Crystal record: CsTaAs2 (I-42d)

CsTaAs2 was built from KTaN2 (I-42d) by replacing N by As, then replacing K by Cs.

Structure relaxed by HSE06 in our DFT code. Relaxed separately: r2SCAN (our DFT code), the machine-learned potential PET-MAD-S 1.6 and rSCAN (VASP).

Computing times, on virtual CPUs of a shared AMD EPYC server
Method | k-points | One run
HSE06 (our DFT code) | 5×5×5 | 78 s on 6 CPUs
r2SCAN (our DFT code) | 5×5×5 | 70 s on 1 CPU
rSCAN (VASP) | 5×5×5 | not given
TASK (VASP) | 5×5×5 | not given
HSEsol (VASP) | 3×3×3 | not given
PET-MAD-S 1.6 | n/a | under 1 s on 1 CPU
One run is the wall time to compute the 8-atom cell from scratch, at fixed geometry with those k-points, plus any analysis of its bands, orbitals and charges, which differs between methods. Semilocal runs correct the energies, forces and stresses of HSEsol (VASP) for a coarse k-mesh, and a single run's time leaves them out.

A machine-learned potential finds that this structure, once disturbed, distorts and gains at least 8 meV per atom.

data_CsTaAs2
_symmetry_space_group_name_H-M 'I-42d'
_symmetry_Int_Tables_number 122
_cell_length_a 7.535
_cell_length_b 7.535
_cell_length_c 10.881
_cell_angle_alpha 90
_cell_angle_beta 90
_cell_angle_gamma 90
loop_
_atom_site_label
_atom_site_fract_x
_atom_site_fract_y
_atom_site_fract_z
As1 0.25 0.0921 0.375
Cs1 0 0 0
Ta1 0 0 0.5

Cs has 4 As at 3.85 Å; Ta has 4 As at 2.42 Å.

At 0 K, HSE06 finds a vibration that is very soft or unstable.

Property | Method and value
Band gap (eV) | HSE06 gives 0.34, r2SCAN gives 0.27, rSCAN gives 0.23
Formation energy (eV/atom) | HSE06 gives −0.313, r2SCAN gives −0.397, PET-MAD-S 1.6 gives −0.401, rSCAN gives −0.382
Volume per atom (Å³) | HSE06 gives 38.61, r2SCAN gives 38.11, PET-MAD-S 1.6 gives 36.45, rSCAN gives 38.32
Highest TO phonon at Γ (cm⁻¹) | HSE06 gives 325, r2SCAN gives 320, PET-MAD-S 1.6 gives 334

In HSE06 the gap is indirect. PBEsol in our DFT code disagrees on the formation energy, giving −0.162 eV/atom. LDA in the program VASP disagrees on the formation energy, giving −0.163 eV/atom.